Relaxed structures: Pb4Cd2S3Se3

A uniaxial stress strained Pb4Cd2S3Se3 along [010]. Positive strain is tensile. Indices refer to the conventional cell of the ordered crystal (C2/m). The atoms and the rest of the lattice relaxed, so that the only stress is the imposed one.

Pb4Cd2S3Se3 (C2/m), relaxed in HSE06 (our DFT code):
{"group": "C2/m", "cell": {"a": 7.285, "b": 12.51, "c": 7.288, "beta": 110.87}, "sites": [["Cd", "4i", 0.244, 0.5, 0.7366], ["Pb", "8j", 0.2477, 0.1662, 0.742], ["S", "2c", 0, 0, 0.5], ["S", "4h", 0, 0.3528, 0.5], ["Se", "2b", 0, 0.5, 0], ["Se", "4g", 0, 0.1503, 0]]}

Pb4Cd2S3Se3 (C2/m), relaxed in LDA (CP2K):
{"group": "C2/m", "cell": {"a": 7.121, "b": 12.193, "c": 7.117, "beta": 110.43}, "sites": [["Cd", "4i", 0.2454, 0.5, 0.7387], ["Pb", "8j", 0.2474, 0.1671, 0.7413], ["S", "2c", 0, 0, 0.5], ["S", "4h", 0, 0.3506, 0.5], ["Se", "2b", 0, 0.5, 0], ["Se", "4g", 0, 0.1524, 0]]}

Pb4Cd2S3Se3 (C2/m), +0.75% uniaxial strain along [010], relaxed in HSE06 (our DFT code):
{"group": "C2/m", "cell": {"a": 7.272, "b": 12.604, "c": 7.276, "beta": 111.02}, "sites": [["Cd", "4i", 0.2442, 0.5, 0.7363], ["Pb", "8j", 0.248, 0.166, 0.742], ["S", "2c", 0, 0, 0.5], ["S", "4h", 0, 0.353, 0.5], ["Se", "2b", 0, 0.5, 0], ["Se", "4g", 0, 0.1503, 0]]}

Pb4Cd2S3Se3 (C2/m), +0.75% uniaxial strain along [010], relaxed in PBEsol (our DFT code):
{"group": "C2/m", "cell": {"a": 7.194, "b": 12.449, "c": 7.194, "beta": 110.94}, "sites": [["Cd", "4i", 0.2447, 0.5, 0.7371], ["Pb", "8j", 0.2474, 0.1673, 0.741], ["S", "2c", 0, 0, 0.5], ["S", "4h", 0, 0.353, 0.5], ["Se", "2b", 0, 0.5, 0], ["Se", "4g", 0, 0.15, 0]]}

Pb4Cd2S3Se3 (C2/m), +0.75% uniaxial strain along [010], relaxed in r2SCAN (our DFT code):
{"group": "C2/m", "cell": {"a": 7.273, "b": 12.631, "c": 7.272, "beta": 111.06}, "sites": [["Cd", "4i", 0.2448, 0.5, 0.7371], ["Pb", "8j", 0.2479, 0.1663, 0.7416], ["S", "2c", 0, 0, 0.5], ["S", "4h", 0, 0.3533, 0.5], ["Se", "2b", 0, 0.5, 0], ["Se", "4g", 0, 0.1503, 0]]}

Pb4Cd2S3Se3 (C2/m), +0.75% uniaxial strain along [010], relaxed in LDA (CP2K):
{"group": "C2/m", "cell": {"a": 7.11, "b": 12.283, "c": 7.105, "beta": 110.61}, "sites": [["Cd", "4i", 0.2456, 0.5, 0.7386], ["Pb", "8j", 0.2475, 0.167, 0.7412], ["S", "2c", 0, 0, 0.5], ["S", "4h", 0, 0.3508, 0.5], ["Se", "2b", 0, 0.5, 0], ["Se", "4g", 0, 0.1524, 0]]}

Pb4Cd2S3Se3 (C2/m), +1.5% uniaxial strain along [010], relaxed in HSE06 (our DFT code):
{"group": "C2/m", "cell": {"a": 7.26, "b": 12.698, "c": 7.263, "beta": 111.17}, "sites": [["Cd", "4i", 0.2445, 0.5, 0.7361], ["Pb", "8j", 0.2482, 0.1657, 0.7419], ["S", "2c", 0, 0, 0.5], ["S", "4h", 0, 0.3533, 0.5], ["Se", "2b", 0, 0.5, 0], ["Se", "4g", 0, 0.1503, 0]]}

Pb4Cd2S3Se3 (C2/m), +1.5% uniaxial strain along [010], relaxed in PBEsol (our DFT code):
{"group": "C2/m", "cell": {"a": 7.181, "b": 12.542, "c": 7.182, "beta": 111.12}, "sites": [["Cd", "4i", 0.2449, 0.5, 0.7369], ["Pb", "8j", 0.2476, 0.1671, 0.7409], ["S", "2c", 0, 0, 0.5], ["S", "4h", 0, 0.3533, 0.5], ["Se", "2b", 0, 0.5, 0], ["Se", "4g", 0, 0.1501, 0]]}

Pb4Cd2S3Se3 (C2/m), +1.5% uniaxial strain along [010], relaxed in r2SCAN (our DFT code):
{"group": "C2/m", "cell": {"a": 7.26, "b": 12.725, "c": 7.259, "beta": 111.21}, "sites": [["Cd", "4i", 0.2451, 0.5, 0.7369], ["Pb", "8j", 0.2481, 0.166, 0.7415], ["S", "2c", 0, 0, 0.5], ["S", "4h", 0, 0.3537, 0.5], ["Se", "2b", 0, 0.5, 0], ["Se", "4g", 0, 0.1503, 0]]}

Pb4Cd2S3Se3 (C2/m), +1.5% uniaxial strain along [010], relaxed in LDA (CP2K):
{"group": "C2/m", "cell": {"a": 7.097, "b": 12.375, "c": 7.093, "beta": 110.79}, "sites": [["Cd", "4i", 0.2458, 0.5, 0.7384], ["Pb", "8j", 0.2476, 0.1668, 0.7411], ["S", "2c", 0, 0, 0.5], ["S", "4h", 0, 0.351, 0.5], ["Se", "2b", 0, 0.5, 0], ["Se", "4g", 0, 0.1525, 0]]}

Pb4Cd2S3Se3 (C2/m), +2.25% uniaxial strain along [010], relaxed in HSE06 (our DFT code):
{"group": "C2/m", "cell": {"a": 7.247, "b": 12.792, "c": 7.251, "beta": 111.31}, "sites": [["Cd", "4i", 0.2448, 0.5, 0.7359], ["Pb", "8j", 0.2484, 0.1654, 0.7419], ["S", "2c", 0, 0, 0.5], ["S", "4h", 0, 0.3536, 0.5], ["Se", "2b", 0, 0.5, 0], ["Se", "4g", 0, 0.1503, 0]]}

Pb4Cd2S3Se3 (C2/m), +2.25% uniaxial strain along [010], relaxed in PBEsol (our DFT code):
{"group": "C2/m", "cell": {"a": 7.168, "b": 12.635, "c": 7.17, "beta": 111.3}, "sites": [["Cd", "4i", 0.2452, 0.5, 0.7368], ["Pb", "8j", 0.2477, 0.1668, 0.7408], ["S", "2c", 0, 0, 0.5], ["S", "4h", 0, 0.3535, 0.5], ["Se", "2b", 0, 0.5, 0], ["Se", "4g", 0, 0.1501, 0]]}

Pb4Cd2S3Se3 (C2/m), +2.25% uniaxial strain along [010], relaxed in r2SCAN (our DFT code):
{"group": "C2/m", "cell": {"a": 7.247, "b": 12.819, "c": 7.247, "beta": 111.36}, "sites": [["Cd", "4i", 0.2454, 0.5, 0.7368], ["Pb", "8j", 0.2483, 0.1657, 0.7415], ["S", "2c", 0, 0, 0.5], ["S", "4h", 0, 0.354, 0.5], ["Se", "2b", 0, 0.5, 0], ["Se", "4g", 0, 0.1503, 0]]}

Pb4Cd2S3Se3 (C2/m), +2.25% uniaxial strain along [010], relaxed in LDA (CP2K):
{"group": "C2/m", "cell": {"a": 7.085, "b": 12.466, "c": 7.081, "beta": 110.97}, "sites": [["Cd", "4i", 0.246, 0.5, 0.7383], ["Pb", "8j", 0.2477, 0.1667, 0.741], ["S", "2c", 0, 0, 0.5], ["S", "4h", 0, 0.3512, 0.5], ["Se", "2b", 0, 0.5, 0], ["Se", "4g", 0, 0.1525, 0]]}

Pb4Cd2S3Se3 (C2/m), +2.25% uniaxial strain along [010], other dimensions held, relaxed in HSE06 (our DFT code):
{"group": "C2/m", "cell": {"a": 7.285, "b": 12.792, "c": 7.288, "beta": 110.87}, "sites": [["Cd", "4i", 0.2444, 0.5, 0.7355], ["Pb", "8j", 0.2485, 0.1651, 0.7423], ["S", "2c", 0, 0, 0.5], ["S", "4h", 0, 0.3537, 0.5], ["Se", "2b", 0, 0.5, 0], ["Se", "4g", 0, 0.1502, 0]]}

Pb4Cd2S3Se3 (C2/m), +2.25% uniaxial strain along [010], other dimensions held, relaxed in PBEsol (our DFT code):
{"group": "C2/m", "cell": {"a": 7.207, "b": 12.635, "c": 7.207, "beta": 110.75}, "sites": [["Cd", "4i", 0.2448, 0.5, 0.7365], ["Pb", "8j", 0.2479, 0.1666, 0.7412], ["S", "2c", 0, 0, 0.5], ["S", "4h", 0, 0.3535, 0.5], ["Se", "2b", 0, 0.5, 0], ["Se", "4g", 0, 0.15, 0]]}

Pb4Cd2S3Se3 (C2/m), +2.25% uniaxial strain along [010], other dimensions held, relaxed in r2SCAN (our DFT code):
{"group": "C2/m", "cell": {"a": 7.285, "b": 12.819, "c": 7.284, "beta": 110.89}, "sites": [["Cd", "4i", 0.245, 0.5, 0.7364], ["Pb", "8j", 0.2484, 0.1655, 0.7418], ["S", "2c", 0, 0, 0.5], ["S", "4h", 0, 0.354, 0.5], ["Se", "2b", 0, 0.5, 0], ["Se", "4g", 0, 0.1502, 0]]}

Pb4Cd2S3Se3 (C2/m), +2.25% uniaxial strain along [010], other dimensions held, relaxed in LDA (CP2K):
{"group": "C2/m", "cell": {"a": 7.122, "b": 12.466, "c": 7.117, "beta": 110.42}, "sites": [["Cd", "4i", 0.2457, 0.5, 0.7381], ["Pb", "8j", 0.2479, 0.1665, 0.7413], ["S", "2c", 0, 0, 0.5], ["S", "4h", 0, 0.3512, 0.5], ["Se", "2b", 0, 0.5, 0], ["Se", "4g", 0, 0.1524, 0]]}
